Relaxed structures: SnS2

One point defect at a time was put into a sheet of SnS2: S vacancy; Sn vacancy; S-on-Sn antisite. The perfect cell has 36 atoms. Its lattice was held, and the atoms relaxed.

A neutral Sn vacancy in a sheet of SnS2, 36-atom cell, relaxed in PBEsol:
35
Lattice="0 12.6291 0 -10.9371 -6.3145 0 0 0 15.9564" pbc="T T F"
S -8.915 -5.137 5.998
S -7.177 -2.037 6.399
S -7.311 4.044 6.407
S -0.163 4.291 6.406
S -5.362 7.448 6.4
S -9.074 0.974 6.477
S -3.703 4.3 6.477
S -5.258 1.005 6.679
S -1.768 7.589 6.679
S -3.491 -2.005 6.756
S -1.359 1.049 7.136
S -10.716 4.629 7.135
Sn -9.151 -3.258 7.567
Sn -7.407 6.349 7.568
Sn -5.482 -3.154 7.988
Sn -7.254 -0.085 7.988
Sn -9.012 2.96 7.988
Sn -5.482 3.16 7.988
Sn -1.951 3.36 7.988
Sn -0.013 6.318 7.987
Sn -3.71 6.406 7.988
Sn -3.557 -0.029 8.409
Sn -1.812 9.579 8.408
S -0.246 1.692 8.839
S -9.605 5.27 8.84
S -7.473 -4.304 9.22
S -9.196 -1.269 9.296
S -5.706 5.316 9.297
S -7.261 2.02 9.499
S -1.89 5.347 9.499
S -5.602 -1.127 9.576
S -10.802 2.029 9.569
S -3.652 2.276 9.569
S -3.786 8.358 9.576
S -2.048 -1.172 9.978
